Computed properties of BaIrRhP2 (I-4m2)

The starting structure is a calculated one from the Open Quantum Materials Database.

Our DFT code relaxed the cell in r2SCAN, with our DFT code's soft PAW datasets, plane waves to 500 eV, Gaussian smearing of 0.1 eV. That geometry also served for the hybrid HSE06 (our DFT code). A copy was also relaxed with PBEsol (our DFT code) and the machine-learned potential MACE-MPA-0.

Computing times, on virtual CPUs of a shared AMD EPYC server
Method | k-points | One run
r2SCAN (our DFT code) | 10×10×10 | 71 s on 1 CPU
r2SCAN (VASP) | 10×10×10 | not given
PBEsol (our DFT code) | 10×10×10 | 48 s on 1 CPU
r2SCAN+SOC (our DFT code) | 10×10×10 | 89 s on 2 CPUs
OFR2 (VASP) | 10×10×10 | not given
HISS (our DFT code) | 10×10×10 | 69 s on 8 CPUs
HSE06 (our DFT code) | 10×10×10 | 69 s on 8 CPUs
MACE-MPA-0 | n/a | under 1 s on 1 CPU
PBEsol+DMFT (w2dynamics) | 10×10×10 | not given
One run is the wall time to compute the 5-atom cell from scratch, at fixed geometry with those k-points, plus any analysis of its bands, orbitals and charges, which differs between methods. DMFT's k-points and times are for primitive cells, which can have fewer atoms, and one run covers its bands and all the iterations of its loop.

The formation energy's elemental references include orthorhombic P. HSE06 tends to make a metal's bands too wide and its moments too large, so a GGA is often nearer to measurement. The density of states is a broadened average over interpolated bands, and can be 20% or more from the value at the Fermi level itself.

The crystal is tetragonal (I-4m2). Its primitive cell in POSCAR format:
BaIrRhP2
1.0
-3.9403 0 0
0 -3.9403 0
1.9701 1.9701 6.4037
P Rh Ba Ir
2 1 1 1
Direct
0.3502 0.3502 0.7005
0.6498 0.6498 0.2995
0.75 0.25 0.5
0 0 0
0.25 0.75 0.5

At 0 K, PBEsol finds no imaginary vibration at the zone centre.

Property | r2SCAN | HSE06 | PBEsol | MACE-MPA-0
Formation energy (eV/atom) | −1.049 | n/a | −0.974 | −0.914
Volume per atom (Å³) | 19.88 | n/a | 19.27 | 20.52
Bulk modulus (GPa) | n/a | n/a | 105 | 72
Density of states at E_F (states/eV per atom) | 0.50 | 0.41 | 0.52 | n/a
Shear modulus (GPa) | n/a | n/a | 57 | 42
Debye temperature from elasticity (K) | n/a | n/a | 321 | 276
Highest phonon at Γ (cm⁻¹) | n/a | n/a | 416 | 328

It has no band gap in r2SCAN. It has none in HISS or HSE06 either. Dynamical mean-field theory (PBEsol+DMFT in w2dynamics; U = 4.5 eV and J = 0.67 eV on Rh d; a static U of 2 eV on P p) describes the paramagnet at 600 K. Such results depend on U and J, and some true Mott insulators stay metals. The paramagnet is a Fermi liquid. It has a mass enhancement of 1.0 and no large unscreened d moment.